Crystal record: NaGaSSe (P-6m2)

This crystal was derived from InGaSSe (P-6m2; itself made from GaSe by substitution) by replacing In by Na.

How was it computed?
We optimised the atoms and lattice with plane-wave PBE+D3(BJ), keeping the symmetry.

Computing times, on virtual CPUs of a shared Intel Xeon (Granite Rapids) server
Method | k-points | One run
PBE+D3(BJ) | 11×11×2 | 68 s on 1 CPU
r2SCAN+D4 | 11×11×2 | 2.9 min on 2 CPUs
HSE06 | 6×6×1 | 79 s on 2 CPUs
One run is the wall time to compute the 8-atom cell from scratch, at fixed geometry with those k-points, plus any analysis of its bands, orbitals and charges, which differs between methods.

The cell's proportions changed by 25% as it relaxed. A machine-learned potential finds that this structure, once disturbed, distorts and gains at least 348 meV per atom. The density of states is a broadened average over interpolated bands, and can be 20% or more from the value at the Fermi level itself. The formation energy's elemental references include the S8 molecule.

Where are the atoms?
The crystal is hexagonal, P-6m2 (No. 187), with a = 3.509 Å, c = 18.548 Å. Its sites are S 2h (1/3, 2/3, 0.3735); Ga 2i (2/3, 1/3, 0.4340); Se 2i (2/3, 1/3, 0.2043); Na 2g (0, 0, 0.0987).

What is known of its stability?
At 0 K, PBE+D3(BJ) finds a vibration that is very soft or unstable.

What does the calculation predict?
Formation energy (eV/atom): PBE+D3(BJ) gives −0.341
Volume per atom (Å³): PBE+D3(BJ) gives 24.72
Density of states at E_F (states/eV per atom): PBE+D3(BJ) gives 0.47
Highest phonon at Γ (cm⁻¹): PBE+D3(BJ) gives 363

It has no band gap in PBE+D3(BJ), and the states at the Fermi level are mainly Se p.